Relaxed structures: Ta4TiPt3

In Ta4TiPt3, every Ta atom was replaced by V, Nb or Hf. Each began in the structure of Ta4TiPt3, and the atoms and the lattice relaxed within its symmetry.

Ta4TiPt3 (Cmmm), relaxed in GAM (VASP):
{"group": "Cmmm", "cell": {"a": 7.521, "b": 8.48, "c": 4.206}, "sites": [["Pt", "2b", 0, 0.5, 0], ["Pt", "4h", 0.2374, 0, 0.5], ["Ta", "4e", 0.25, 0.25, 0], ["Ta", "4j", 0, 0.2688, 0.5], ["Ti", "2a", 0, 0, 0]]}

TiV4Pt3 (Cmmm), relaxed in PBEsol (Quantum ESPRESSO):
{"group": "Cmmm", "cell": {"a": 7.356, "b": 7.96, "c": 3.839}, "sites": [["Pt", "2b", 0, 0.5, 0], ["Pt", "4h", 0.2405, 0, 0.5], ["Ti", "2a", 0, 0, 0], ["V", "4e", 0.25, 0.25, 0], ["V", "4j", 0, 0.2672, 0.5]]}

TiNb4Pt3 (Cmmm), relaxed in PBEsol (Quantum ESPRESSO):
{"group": "Cmmm", "cell": {"a": 6.767, "b": 8.842, "c": 4.298}, "sites": [["Nb", "4e", 0.25, 0.25, 0], ["Nb", "4j", 0, 0.2812, 0.5], ["Pt", "2b", 0, 0.5, 0], ["Pt", "4h", 0.214, 0, 0.5], ["Ti", "2a", 0, 0, 0]]}

TiNb4Pt3 (Cmmm), relaxed in GAM (VASP):
{"group": "Cmmm", "cell": {"a": 6.841, "b": 8.924, "c": 4.383}, "sites": [["Nb", "4e", 0.25, 0.25, 0], ["Nb", "4j", 0, 0.2793, 0.5], ["Pt", "2b", 0, 0.5, 0], ["Pt", "4h", 0.2155, 0, 0.5], ["Ti", "2a", 0, 0, 0]]}

Hf4TiPt3 (Cmmm), unstable to distortion according to a learned potential, relaxed in PBEsol (Quantum ESPRESSO):
{"group": "Cmmm", "cell": {"a": 6.492, "b": 9.374, "c": 4.708}, "sites": [["Hf", "4e", 0.25, 0.25, 0], ["Hf", "4h", 0.2377, 0.5, 0.5], ["Pt", "2b", 0, 0.5, 0], ["Pt", "4j", 0, 0.2227, 0.5], ["Ti", "2a", 0, 0, 0]]}

Hf4TiPt3 (Cmmm), unstable to distortion according to a learned potential, relaxed in GAM (VASP):
{"group": "Cmmm", "cell": {"a": 6.627, "b": 9.42, "c": 4.778}, "sites": [["Hf", "4e", 0.25, 0.25, 0], ["Hf", "4h", 0.2434, 0.5, 0.5], ["Pt", "2b", 0, 0.5, 0], ["Pt", "4j", 0, 0.2371, 0.5], ["Ti", "2a", 0, 0, 0]]}

Hf4TiPt3 (Cmmm), held on the lattice of Ta4TiPt3, relaxed in r2SCAN (VASP):
{"group": "Cmmm", "cell": {"a": 7.66, "b": 8.419, "c": 4.108}, "sites": [["Hf", "4e", 0.25, 0.25, 0], ["Hf", "4j", 0, 0.2817, 0.5], ["Pt", "2b", 0, 0.5, 0], ["Pt", "4h", 0.2256, 0, 0.5], ["Ti", "2a", 0, 0, 0]]}

Hf4TiPt3 (Cmmm), held on the lattice of Ta4TiPt3, relaxed in PBEsol (Quantum ESPRESSO):
{"group": "Cmmm", "cell": {"a": 7.541, "b": 8.365, "c": 4.107}, "sites": [["Hf", "4e", 0.25, 0.25, 0], ["Hf", "4j", 0, 0.2834, 0.5], ["Pt", "2b", 0, 0.5, 0], ["Pt", "4h", 0.2206, 0, 0.5], ["Ti", "2a", 0, 0, 0]]}

Hf4TiPt3 (Cmmm), held on the lattice of Ta4TiPt3, relaxed in GAM (VASP):
{"group": "Cmmm", "cell": {"a": 7.519, "b": 8.48, "c": 4.207}, "sites": [["Hf", "4e", 0.25, 0.25, 0], ["Hf", "4j", 0, 0.2844, 0.5], ["Pt", "2b", 0, 0.5, 0], ["Pt", "4h", 0.2174, 0, 0.5], ["Ti", "2a", 0, 0, 0]]}
